Crystal record: Mn9SiGe2 (P-3m1)

Mn9SiGe2 was derived from Mn3Ge (Pm-3m) by replacing 33.3% of the Ge by Si in an ordered pattern.

Method
Structure relaxed by r2SCAN in our DFT code. Also run on that structure: PBEsol+SOC (VASP). Relaxed separately: PBEsol (our DFT code).

Computing times, on virtual CPUs of a shared Intel Xeon server
Method | k-points | One run
r2SCAN (our DFT code) | 7×7×5 | 1.9 min on 2 CPUs
PBEsol (our DFT code) | 7×7×5 | 2.4 min on 1 CPU
PBEsol+SOC (VASP) | 7×7×5 | not given
r2SCAN+rVV10 (our DFT code) | 7×7×5 | 1.8 min on 1 CPU
HSE06 (our DFT code) | 7×7×5 | 2.9 min on 16 CPUs
PBEsol+DMFT (w2dynamics) | 8×8×6 | not given
One run is the wall time to compute the 12-atom cell from scratch, at fixed geometry with those k-points, plus any analysis of its bands, orbitals and charges, which differs between methods. DMFT's k-points and times are for primitive cells, which can have fewer atoms, and one run covers its bands and all the iterations of its loop.

r2SCAN tends to overstate a metal's moments. The formation energy's elemental references include antiferromagnetic fcc Mn. Bulk Mn9SiGe2 was computed with parallel spins. At its relaxed geometry under PBEsol, the lower of two antiparallel starts ends about 25 meV per magnetic atom higher, and no other order was tried. That test may not hold for r2SCAN, which finds much larger moments.

Structure
The crystal is trigonal (P-3m1). Its primitive cell in extended XYZ format, in Å:
12
Lattice="3.7577 0 3.7577 0 3.7577 3.7577 -3.7569 -3.7569 3.7569" pbc="T T T"
Mn 0 1.879 1.879
Mn 0.002 1.9 5.616
Mn -0.001 -1.899 5.656
Mn 1.879 0 1.879
Mn 1.9 0.002 5.616
Mn -1.899 -0.001 5.656
Mn -1.899 -1.899 3.759
Mn 1.879 1.879 3.758
Mn 1.9 1.9 7.514
Si 0 0 0
Ge -0.003 -0.003 3.761
Ge 0.004 0.004 7.511

Properties
Property | Method and value
Formation energy (eV/atom) | r2SCAN gives −0.096, PBEsol gives −0.124
Spin moment per atom (μB) | r2SCAN gives 2.31, PBEsol gives 1.22, PBEsol+SOC gives 1.75
Volume per atom (Å³) | r2SCAN gives 13.26, PBEsol gives 11.41
Bulk modulus (GPa) | r2SCAN gives 113, PBEsol gives 225

It has no band gap in r2SCAN, and the states at the Fermi level are mainly Mn d. Dynamical mean-field theory (PBEsol+DMFT in w2dynamics; U = 6 eV and J = 0.76 eV on Mn d) describes the paramagnet at 600 K. Such results depend on U and J. The paramagnet is a bad metal, in which d electrons of Mn scatter too strongly to form quasiparticles, so it has no mass enhancement. It has unscreened d moments of up to 2.7 μB.

Stability
At 0 K, the machine-learned potential PET-OMat-S finds no imaginary vibration in a supercell of 48 atoms. Its r2SCAN energy of mixing from Mn3Ge and Mn3Si in the Pm-3m structure is +5 meV/atom.